Orthorhombic Ti3ZrRu4 from first principles

Ti3ZrRu4 was modelled from Ti3NbRu4 (Pmmm) by replacing Nb by Zr.

Method
Structure relaxed by r2SCAN in a DFT program. Relaxed separately: the hybrid HSE06 and PBEsol.

Computing times, on virtual CPUs of a shared Intel Xeon server
Method | k-points | One run
r2SCAN | 13×9×5 | 2.1 min on 1 CPU
PBEsol | 13×9×5 | 65 s on 1 CPU
r2SCAN+SOC | 13×9×5 | 3 min on 2 CPUs
HSE06 | 11×7×4 | 91 s on 6 CPUs
One run is the wall time to compute the 8-atom cell from scratch, at fixed geometry with those k-points, plus any analysis of its bands, orbitals and charges, which differs between methods.

The resistivity is only the part that phonons cause in a perfect, ordered crystal, by the Boltzmann equation with harmonic phonons and no thermal expansion. In tests, half of 74 compounds measured 1.1 to 2 times r2SCAN's value, or 1.2 to 2.1 times PBEsol's, in part from their defects. A quarter measured more, carbides often several times as much, and a few about a third less than was computed. The mean over directions is the inverse of the mean conductivity, and is near a polycrystal's value. HSE06 tends to make a metal's bands too wide and its moments too large, so a GGA is often nearer to measurement. The density of states is a broadened average over interpolated bands, and can be 20% or more from the value at the Fermi level itself.

Structure
The crystal is orthorhombic (Pmmm). Its primitive cell in fractional coordinates:
a, b, c = 3.117, 4.414, 8.815 Å; α, β, γ = 90°, 90°, 90°
Ti 0 0 0
Ti 0 0.5 0.243
Ti 0 0.5 0.757
Zr 0 0 0.5
Ru 0.5 0.5 0
Ru 0.5 0.5 0.5
Ru 0.5 0 0.2404
Ru 0.5 0 0.7596

Stability
At 0 K, r2SCAN finds no imaginary vibration in a supercell of 192 atoms.

Properties
Property | r2SCAN | HSE06 | PBEsol
Formation energy (eV/atom) | −0.783 | −0.943 | −0.695
Volume per atom (Å³) | 15.16 | 14.99 | 14.84
Resistivity from phonons at 300 K (mean over directions), in μΩ cm | 6.33 | n/a | 6.26
Bulk modulus (GPa) | n/a | n/a | 222
Density of states at E_F (states/eV per atom) | 0.25 | 0.17 | 0.28
Shear modulus (GPa) | n/a | n/a | 105

It has no band gap in r2SCAN, and the states at the Fermi level are mainly Ti d and Ru d. It has none in HSE06 either. The machine-learned potential PET-MAD-S 1.6 disagrees on the bulk modulus, giving 151 GPa.